Monoclinic Al6P3AsSb2 from first principles

This crystal was derived from Ga6P3AsSb2 (Pm; itself made from GaP by substitution) by replacing Ga by Al.

How was it computed?
The geometry is from PBEsol (VASP, 520 eV cutoff) under symmetry constraints. Single-point runs followed with the hybrid r2SCAN0 (VASP) and r2SCAN+rVV10 (VASP). Values from the machine-learned potential SevenNet-0 follow a separate relaxation.

Computing times, on virtual CPUs of a shared server
Method | k-points | One run
PBEsol (VASP) | 4×6×3 | 2.2 min on 1 CPU
r2SCAN+rVV10 (VASP) | 4×6×3 | 13 min on 1 CPU
r2SCAN0 (VASP) | 2×3×2 | 6.5 min on 2 CPUs
SevenNet-0 | n/a | under 1 s on 1 CPU
One run is the wall time to compute the 12-atom cell from scratch, at fixed geometry with those k-points, plus any analysis of its bands, orbitals and charges, which differs between methods.

The formation energy's elemental references include orthorhombic P.

Where are the atoms?
The crystal is monoclinic (Pm). Its primitive cell in fractional coordinates:
a, b, c = 7.021, 4.055, 9.922 Å; α, β, γ = 90°, 90.12°, 90°
P 0.5079 0.5 0.7596
P 0.9934 0 0.7413
P 0.67 0 0.0787
Al 0.9769 0 0.9804
Al 0.5239 0.5 0.9985
Al 0.3367 0 0.6936
Al 0.1493 0.5 0.3397
Al 0.8298 0.5 0.6675
Al 0.6815 0 0.3198
As 0.8236 0.5 0.4173
Sb 0.3411 0 0.4281
Sb 0.1659 0.5 0.0754

What does the calculation predict?
Property | Method and value
Band gap (eV) | PBEsol gives 0.58, r2SCAN0 gives 2.22, r2SCAN+rVV10 gives 0.90
Formation energy (eV/atom) | PBEsol gives −0.342, SevenNet-0 gives −0.424
Volume per atom (Å³) | PBEsol gives 23.54, SevenNet-0 gives 23.76
Bulk modulus (GPa) | SevenNet-0 gives 69
Harmonic-mean hole mass (m_e) | PBEsol gives 0.27

In PBEsol the gap is direct; the valence edge is mainly Sb p.

What is known of its stability?
At 0 K, SevenNet-0 finds no imaginary vibration in a supercell of 24 atoms.